RbLiIrCl6 (P-31m)

This crystal was built from CsLiIrCl6 (P312) by replacing Cs by Rb, then rearranging the Li and Ir atoms into a pattern of space group P-31m.

We optimised the atoms and lattice with plane-wave r2SCAN in VASP, keeping the symmetry. For comparison we relaxed it with PBEsol (VASP) and the machine-learned potential PET-OMat-S.

Computing times, on virtual CPUs of a shared AMD EPYC server
Method | k-points | One run
r2SCAN (VASP) | 6×6×3 | not given
r2SCAN (GPAW) | 6×6×3 | 26 min on 8 CPUs
PBEsol (VASP) | 6×6×3 | not given
TASK (VASP) | 6×6×3 | not given
HSE06 (VASP) | 4×4×1 | not given
PET-OMat-S | n/a | under 1 s on 1 CPU
One run is the wall time to compute the 18-atom cell from scratch, at fixed geometry with those k-points, plus any analysis of its bands, orbitals and charges, which differs between methods.

An atom moved by 1.0 Å as the cell relaxed, so its bonds may not be those that it was built with. A machine-learned potential finds that this structure, once disturbed, distorts and gains at least 114 meV per atom. The density of states is a broadened average over interpolated bands, and can be 20% or more from the value at the Fermi level itself.

data_RbLiIrCl6
_symmetry_space_group_name_H-M 'P-31m'
_symmetry_Int_Tables_number 162
_cell_length_a 6.257
_cell_length_b 6.257
_cell_length_c 13.615
_cell_angle_alpha 90
_cell_angle_beta 90
_cell_angle_gamma 120
loop_
_atom_site_label
_atom_site_fract_x
_atom_site_fract_y
_atom_site_fract_z
Li1 0.3333 0.6667 0
Ir1 0.3333 0.6667 0.5
Cl1 0 0.4989 0.128
Cl2 0 0.3587 0.5932
Rb1 0 0 0.1881

Formation energy (eV/atom): r2SCAN gives −1.115, PBEsol gives −0.979, PET-OMat-S gives −1.109
Volume per atom (Å³): r2SCAN gives 25.65, PBEsol gives 25.56, PET-OMat-S gives 28.09
Density of states within 0.4 eV of E_F (states/eV per atom): r2SCAN gives 0.34, PBEsol gives 0.34

It has no band gap in r2SCAN, and the states at the Fermi level are mainly Cl p.

At 0 K, PET-OMat-S finds a vibration that is very soft or unstable. In r2SCAN another ordering, of space group P-31c, lies 187 meV/atom lower.